Relaxed structures: Pb3CdSn3Te7

One point defect at a time was put into Pb3CdSn3Te7: Te vacancy (site 2 of 7); Pb-on-Te antisite (site 4 of 7); Te-on-Pb antisite (site 2 of 3). The perfect cell has 28 atoms. Its lattice was held, and the atoms relaxed.

Pb3CdSn3Te7 (P1), relaxed in PBEsol:
28
Lattice="-7.3896 2.2418 0.0286 0 8.967 0 1.3953 4.4835 -13.3308" pbc="T T T"
Te -5.952 6.723 -13.298
Te -5.952 11.207 -13.298
Pb -3.908 8.963 -12.295
Pb -3.908 13.447 -12.295
Te -1.859 6.724 -11.261
Te -1.859 11.208 -11.261
Sn 0.149 4.483 -10.442
Sn 0.149 8.967 -10.442
Te -5.2 8.964 -9.391
Te -5.2 13.448 -9.391
Cd -3.334 6.725 -8.518
Cd -3.334 11.208 -8.518
Te -1.435 4.486 -7.724
Te -1.435 8.969 -7.724
Sn 0.608 6.727 -6.702
Sn 0.608 11.21 -6.702
Te -4.793 6.727 -5.793
Te -4.793 11.211 -5.793
Pb -2.717 4.488 -4.806
Pb -2.717 8.972 -4.806
Te -0.643 2.244 -3.838
Te -0.643 6.727 -3.838
Sn -6.057 6.729 -2.874
Sn -6.057 11.213 -2.874
Te -4.088 4.483 -1.928
Te -4.088 8.966 -1.928
Pb -2.034 2.237 -0.911
Pb -2.034 6.721 -0.911

A neutral Pb-on-Te antisite (site 4 of 7) in Pb3CdSn3Te7 (P1), 28-atom cell, relaxed in r2SCAN (doubtful: the cells may differ in a second way, such as a distortion that only some of them made, so their differences needn't come from the stated change):
28
Lattice="-7.4894 2.2635 0.033 0 9.054 0 1.4206 4.527 -13.718" pbc="T T T"
Pb -3.861 13.583 -12.74
Pb -3.964 9.04 -12.57
Te -1.881 6.781 -11.704
Te -1.883 11.296 -11.658
Sn 0.137 4.543 -10.623
Sn 0.111 9.097 -10.621
Te -5.247 9.024 -9.742
Te -5.297 13.571 -9.749
Cd -3.404 6.828 -8.615
Cd -3.394 11.347 -8.609
Te -1.465 4.588 -8.039
Te -1.418 9.105 -8.047
Sn -6.747 13.583 -6.885
Sn 0.659 6.807 -6.812
Te -4.823 6.821 -6.018
Te -4.836 11.355 -6.02
Pb -2.735 4.544 -4.893
Pb -2.748 9.038 -4.818
Te -0.574 2.309 -4.012
Te -0.611 6.823 -4.042
Sn -6.175 6.697 -2.773
Sn -6.142 11.294 -2.79
Te -4.174 4.522 -2.077
Pb -4.212 8.992 -2.109
Pb -2.094 2.191 -0.864
Pb -2.121 6.811 -0.835
Te -0.023 4.458 -0.149
Te -7.461 11.301 -0.057

A neutral Pb-on-Te antisite (site 4 of 7) in Pb3CdSn3Te7 (P1), 28-atom cell, relaxed in PBEsol:
28
Lattice="-7.3896 2.2418 0.0286 0 8.967 0 1.3953 4.4835 -13.3308" pbc="T T T"
Pb -3.836 13.442 -12.367
Pb -3.92 8.98 -12.295
Te -1.895 6.732 -11.228
Te -1.866 11.2 -11.235
Sn 0.163 4.497 -10.445
Sn 0.121 8.965 -10.4
Te -5.197 8.963 -9.394
Te -5.228 13.437 -9.418
Cd -3.346 6.718 -8.501
Cd -3.329 11.223 -8.516
Te -1.421 4.503 -7.721
Te -1.406 8.991 -7.719
Sn 0.609 6.725 -6.686
Sn 0.651 11.208 -6.744
Te -4.776 6.722 -5.811
Te -4.774 11.239 -5.813
Pb -2.692 4.497 -4.797
Pb -2.747 8.955 -4.748
Te -0.617 2.252 -3.807
Te -0.614 6.756 -3.83
Sn -6.056 6.681 -2.855
Sn -5.997 11.215 -2.89
Pb -4.156 8.937 -1.987
Te -4.094 4.491 -1.939
Pb -2.07 2.183 -0.868
Pb -2.067 6.762 -0.882
Te -0.013 4.461 -0.061
Te -7.35 2.233 0.028

A neutral Te-on-Pb antisite (site 2 of 3) in Pb3CdSn3Te7 (P1), 28-atom cell, relaxed in r2SCAN (doubtful: the cells may differ in a second way, such as a distortion that only some of them made, so their differences needn't come from the stated change):
28
Lattice="-7.4894 2.2635 0.033 0 9.054 0 1.4206 4.527 -13.718" pbc="T T T"
Te -6.054 6.877 -13.51
Te -6.048 11.434 -13.474
Pb -3.907 13.659 -12.769
Pb -3.979 9.099 -12.712
Te -1.852 11.423 -11.612
Te -1.843 6.89 -11.535
Sn 0.115 4.554 -10.81
Sn 0.168 9.085 -10.839
Te -5.312 9.238 -9.572
Te -5.259 13.689 -9.524
Cd -3.472 6.818 -9.004
Cd -3.346 11.375 -9.038
Te -1.459 4.229 -7.806
Te -1.715 8.728 -7.773
Sn 0.625 11.27 -6.963
Sn 0.713 6.667 -6.915
Te -5.056 6.522 -5.923
Te -4.81 11.078 -5.773
Te -2.667 8.994 -5.182
Pb -2.663 4.422 -4.949
Te -0.718 6.859 -3.932
Te -0.525 2.405 -3.725
Sn -6.097 6.781 -3.119
Sn -6.088 11.273 -3.013
Te -4.158 4.63 -1.877
Te -4.054 9.18 -1.898
Pb -2.06 6.849 -1.052
Pb -2.023 2.322 -1.007

A neutral Te-on-Pb antisite (site 2 of 3) in Pb3CdSn3Te7 (P1), 28-atom cell, relaxed in PBEsol:
28
Lattice="-7.3896 2.2418 0.0286 0 8.967 0 1.3953 4.4835 -13.3308" pbc="T T T"
Te -5.936 6.782 -13.24
Te -5.954 11.284 -13.195
Pb -3.859 13.488 -12.362
Pb -3.906 8.993 -12.283
Te -1.845 11.262 -11.251
Te -1.813 6.777 -11.248
Sn 0.179 8.967 -10.487
Sn 0.145 4.478 -10.443
Te -5.247 9.052 -9.366
Te -5.173 13.507 -9.358
Cd -3.375 6.704 -8.622
Cd -3.354 11.191 -8.578
Te -1.431 4.292 -7.675
Te -1.604 8.758 -7.606
Sn 0.608 6.632 -6.698
Sn 0.594 11.186 -6.727
Te -4.934 6.538 -5.803
Te -4.744 11.044 -5.727
Te -2.703 8.95 -4.953
Pb -2.696 4.446 -4.779
Te -0.717 6.823 -3.845
Te -0.528 2.362 -3.738
Sn -6.052 6.746 -2.98
Sn -6.036 11.23 -2.85
Te -3.991 9.049 -1.989
Te -4.099 4.579 -1.882
Pb -2.017 2.277 -0.963
Pb -2.038 6.779 -0.914
